Relaxed structures: VMo2TaSe8

A uniaxial stress strained VMo2TaSe8 along [11-20]. Positive strain is tensile. The atoms and the rest of the lattice relaxed, so that the only stress is the imposed one.

VMo2TaSe8 (P3m1), spin-polarized, relaxed in rev-vdW-DF2 (VASP):
{"group": "P3m1", "cell": {"a": 3.347, "c": 25.758}, "sites": [["Mo", "1b", "1/3", "2/3", 0.8758], ["Mo", "1c", "2/3", "1/3", 0.1267], ["Se", "1b", "1/3", "2/3", 0.0622], ["Se", "1b", "1/3", "2/3", 0.1912], ["Se", "1b", "1/3", "2/3", 0.5569], ["Se", "1b", "1/3", "2/3", 0.6903], ["Se", "1c", "2/3", "1/3", 0.3124], ["Se", "1c", "2/3", "1/3", 0.4356], ["Se", "1c", "2/3", "1/3", 0.8113], ["Se", "1c", "2/3", "1/3", 0.9403], ["Ta", "1c", "2/3", "1/3", 0.6235], ["V", "1b", "1/3", "2/3", 0.3739]]}

VMo2TaSe8 (P3m1), -1.5% uniaxial strain along [11-20], spin-polarized, relaxed in r2SCAN+rVV10 (VASP):
{"group": "Cm", "cell": {"a": 5.837, "b": 3.306, "c": 26.067, "beta": 90.0}, "sites": [["Mo", "2a", 0.1666, 0.5, 0.8758], ["Mo", "2a", 0.3325, 0, 0.126], ["Se", "2a", 0.1647, 0.5, 0.0627], ["Se", "2a", 0.1647, 0.5, 0.1893], ["Se", "2a", 0.1647, 0.5, 0.5586], ["Se", "2a", 0.1647, 0.5, 0.6897], ["Se", "2a", 0.3344, 0, 0.8126], ["Se", "2a", 0.3344, 0, 0.9391], ["Se", "2a", 0.336, 0, 0.3133], ["Se", "2a", 0.336, 0, 0.4348], ["Ta", "2a", 0.3331, 0, 0.6241], ["V", "2a", 0.1682, 0.5, 0.374]]}

VMo2TaSe8 (P3m1), -1.5% uniaxial strain along [11-20], spin-polarized, relaxed in rev-vdW-DF2 (VASP):
{"group": "Cm", "cell": {"a": 5.821, "b": 3.297, "c": 25.81, "beta": 90.01}, "sites": [["Mo", "2a", 0.1669, 0.5, 0.1243], ["Mo", "2a", 0.3331, 0, 0.8732], ["Se", "2a", 0.1651, 0.5, 0.8087], ["Se", "2a", 0.1652, 0.5, 0.9379], ["Se", "2a", 0.1652, 0.5, 0.3096], ["Se", "2a", 0.1653, 0.5, 0.4433], ["Se", "2a", 0.3348, 0, 0.5643], ["Se", "2a", 0.3348, 0, 0.0597], ["Se", "2a", 0.3348, 0, 0.6876], ["Se", "2a", 0.3348, 0, 0.1889], ["Ta", "2a", 0.3334, 0, 0.3765], ["V", "2a", 0.1667, 0.5, 0.626]]}

VMo2TaSe8 (P3m1), -0.75% uniaxial strain along [11-20], spin-polarized, relaxed in r2SCAN+rVV10 (VASP):
{"group": "Cm", "cell": {"a": 5.826, "b": 3.332, "c": 26.035, "beta": 90.0}, "sites": [["Mo", "2a", 0.1665, 0.5, 0.8759], ["Mo", "2a", 0.333, 0, 0.126], ["Se", "2a", 0.1657, 0.5, 0.0628], ["Se", "2a", 0.1658, 0.5, 0.1892], ["Se", "2a", 0.1658, 0.5, 0.6896], ["Se", "2a", 0.1658, 0.5, 0.5586], ["Se", "2a", 0.3337, 0, 0.8127], ["Se", "2a", 0.3337, 0, 0.9391], ["Se", "2a", 0.3347, 0, 0.4348], ["Se", "2a", 0.3347, 0, 0.3133], ["Ta", "2a", 0.3333, 0, 0.6241], ["V", "2a", 0.1675, 0.5, 0.3741]]}

VMo2TaSe8 (P3m1), -0.75% uniaxial strain along [11-20], spin-polarized, relaxed in rev-vdW-DF2 (VASP):
{"group": "Cm", "cell": {"a": 5.809, "b": 3.322, "c": 25.785, "beta": 90.0}, "sites": [["Mo", "2a", 0.1668, 0.5, 0.1242], ["Mo", "2a", 0.3332, 0, 0.8733], ["Se", "2a", 0.1659, 0.5, 0.8087], ["Se", "2a", 0.1659, 0.5, 0.9378], ["Se", "2a", 0.1659, 0.5, 0.3097], ["Se", "2a", 0.166, 0.5, 0.4432], ["Se", "2a", 0.3341, 0, 0.5644], ["Se", "2a", 0.3341, 0, 0.0597], ["Se", "2a", 0.3341, 0, 0.6876], ["Se", "2a", 0.3341, 0, 0.1888], ["Ta", "2a", 0.3334, 0, 0.3765], ["V", "2a", 0.1667, 0.5, 0.6261]]}

VMo2TaSe8 (P3m1), +0.75% uniaxial strain along [11-20], spin-polarized, relaxed in r2SCAN+rVV10 (VASP):
{"group": "Cm", "cell": {"a": 5.802, "b": 3.382, "c": 25.974, "beta": 90.0}, "sites": [["Mo", "2a", 0.1658, 0.5, 0.1259], ["Mo", "2a", 0.3338, 0, 0.876], ["Se", "2a", 0.1677, 0.5, 0.8129], ["Se", "2a", 0.1677, 0.5, 0.9392], ["Se", "2a", 0.1683, 0.5, 0.4346], ["Se", "2a", 0.1683, 0.5, 0.3133], ["Se", "2a", 0.3319, 0, 0.0628], ["Se", "2a", 0.3319, 0, 0.1891], ["Se", "2a", 0.332, 0, 0.5587], ["Se", "2a", 0.332, 0, 0.6895], ["Ta", "2a", 0.1662, 0.5, 0.624], ["V", "2a", 0.3344, 0, 0.374]]}

VMo2TaSe8 (P3m1), +0.75% uniaxial strain along [11-20], spin-polarized, relaxed in rev-vdW-DF2 (VASP):
{"group": "Cm", "cell": {"a": 5.785, "b": 3.372, "c": 25.728, "beta": 90.0}, "sites": [["Mo", "2a", 0.1665, 0.5, 0.8733], ["Mo", "2a", 0.3334, 0, 0.1242], ["Se", "2a", 0.1674, 0.5, 0.5645], ["Se", "2a", 0.1674, 0.5, 0.0597], ["Se", "2a", 0.1674, 0.5, 0.6876], ["Se", "2a", 0.1674, 0.5, 0.1886], ["Se", "2a", 0.3325, 0, 0.8088], ["Se", "2a", 0.3325, 0, 0.9377], ["Se", "2a", 0.3326, 0, 0.3098], ["Se", "2a", 0.3327, 0, 0.4431], ["Ta", "2a", 0.1667, 0.5, 0.3765], ["V", "2a", 0.3333, 0, 0.6261]]}

VMo2TaSe8 (P3m1), +1.5% uniaxial strain along [11-20], spin-polarized, relaxed in r2SCAN+rVV10 (VASP):
{"group": "Cm", "cell": {"a": 5.79, "b": 3.407, "c": 25.943, "beta": 90.0}, "sites": [["Mo", "2a", 0.1656, 0.5, 0.1259], ["Mo", "2a", 0.3334, 0, 0.8761], ["Se", "2a", 0.1679, 0.5, 0.8129], ["Se", "2a", 0.1679, 0.5, 0.9392], ["Se", "2a", 0.1694, 0.5, 0.3132], ["Se", "2a", 0.1694, 0.5, 0.4346], ["Se", "2a", 0.3311, 0, 0.0629], ["Se", "2a", 0.3311, 0, 0.1891], ["Se", "2a", 0.3314, 0, 0.5587], ["Se", "2a", 0.3314, 0, 0.6895], ["Ta", "2a", 0.1665, 0.5, 0.6241], ["V", "2a", 0.335, 0, 0.3739]]}

VMo2TaSe8 (P3m1), +1.5% uniaxial strain along [11-20], spin-polarized, relaxed in rev-vdW-DF2 (VASP):
{"group": "Cm", "cell": {"a": 5.772, "b": 3.397, "c": 25.702, "beta": 90.01}, "sites": [["Mo", "2a", 0.1659, 0.5, 0.8733], ["Mo", "2a", 0.334, 0, 0.1241], ["Se", "2a", 0.1686, 0.5, 0.5645], ["Se", "2a", 0.1686, 0.5, 0.6876], ["Se", "2a", 0.1686, 0.5, 0.0597], ["Se", "2a", 0.1687, 0.5, 0.1885], ["Se", "2a", 0.3312, 0, 0.8089], ["Se", "2a", 0.3313, 0, 0.9377], ["Se", "2a", 0.3315, 0, 0.3098], ["Se", "2a", 0.3316, 0, 0.443], ["Ta", "2a", 0.1663, 0.5, 0.3765], ["V", "2a", 0.3338, 0, 0.6261]]}

VMo2TaSe8 (P3m1), +1.5% uniaxial strain along [11-20], other dimensions held, spin-polarized, relaxed in r2SCAN+rVV10 (VASP):
{"group": "Cm", "cell": {"a": 5.814, "b": 3.407, "c": 26.001, "beta": 90.0}, "sites": [["Mo", "2a", 0.1652, 0.5, 0.1259], ["Mo", "2a", 0.3344, 0, 0.876], ["Se", "2a", 0.1686, 0.5, 0.9389], ["Se", "2a", 0.1686, 0.5, 0.8131], ["Se", "2a", 0.169, 0.5, 0.3135], ["Se", "2a", 0.169, 0.5, 0.4345], ["Se", "2a", 0.331, 0, 0.0631], ["Se", "2a", 0.331, 0, 0.1889], ["Se", "2a", 0.3312, 0, 0.5589], ["Se", "2a", 0.3312, 0, 0.6892], ["Ta", "2a", 0.1659, 0.5, 0.624], ["V", "2a", 0.3348, 0, 0.374]]}

VMo2TaSe8 (P3m1), +1.5% uniaxial strain along [11-20], other dimensions held, spin-polarized, relaxed in rev-vdW-DF2 (VASP):
{"group": "Cm", "cell": {"a": 5.797, "b": 3.397, "c": 25.758, "beta": 90.0}, "sites": [["Mo", "2a", 0.1664, 0.5, 0.1267], ["Mo", "2a", 0.3335, 0, 0.8759], ["Se", "2a", 0.1678, 0.5, 0.3125], ["Se", "2a", 0.1678, 0.5, 0.4353], ["Se", "2a", 0.1678, 0.5, 0.8117], ["Se", "2a", 0.1679, 0.5, 0.9401], ["Se", "2a", 0.3321, 0, 0.0625], ["Se", "2a", 0.3321, 0, 0.1908], ["Se", "2a", 0.3323, 0, 0.69], ["Se", "2a", 0.3323, 0, 0.5572], ["Ta", "2a", 0.1666, 0.5, 0.6235], ["V", "2a", 0.3334, 0, 0.3739]]}
